PtNi2Al4 (R-3m)

This crystal was derived from PtNi2Sn4 (R-3m) by replacing Sn by Al.

Structure relaxed by r2SCAN in the program VASP. Relaxed separately: the machine-learned potential SevenNet-l3i5.

Computing times, on virtual CPUs of a shared AMD EPYC server
Method | k-points | One run
r2SCAN (VASP) | 10×10×10 | not given
SevenNet-l3i5 | n/a | under 1 s on 1 CPU
PBEsol+DMFT (w2dynamics) | 10×10×10 | 8 min on 8 CPUs
One run is the wall time to compute the 7-atom cell from scratch, at fixed geometry with those k-points, plus any analysis of its bands, orbitals and charges, which differs between methods. DMFT's k-points and times are for primitive cells, which can have fewer atoms, and one run covers its bands and all the iterations of its loop.

A machine-learned potential finds that this structure, once disturbed, distorts and gains at least 62 meV per atom. The properties listed below are for a state with no moment on Ni. The density of states is a broadened average over interpolated bands, and can be 20% or more from the value at the Fermi level itself.

data_PtNi2Al4
_symmetry_space_group_name_H-M 'R-3m'
_symmetry_Int_Tables_number 166
_cell_length_a 3.715
_cell_length_b 3.715
_cell_length_c 26.423
_cell_angle_alpha 90
_cell_angle_beta 90
_cell_angle_gamma 120
loop_
_atom_site_label
_atom_site_fract_x
_atom_site_fract_y
_atom_site_fract_z
Ni1 0 0 0.0992
Al1 0 0 0.196
Al2 0 0 0.3865
Pt1 0 0 0

Property | r2SCAN | SevenNet-l3i5
Formation energy (eV/atom) | −0.513 | −0.557
Volume per atom (Å³) | 15.04 | 15.15
Density of states at E_F (states/eV per atom) | 0.39 | n/a

It has no band gap in r2SCAN. Dynamical mean-field theory (PBEsol+DMFT in w2dynamics; U = 8.5 eV and J = 0.93 eV on Ni d) describes the paramagnet at 600 K. Such results depend on U and J. The paramagnet is a Fermi liquid. It has a mass enhancement of 1.1 and no large unscreened d moment.

At 0 K, SevenNet-l3i5 finds it unstable against strain.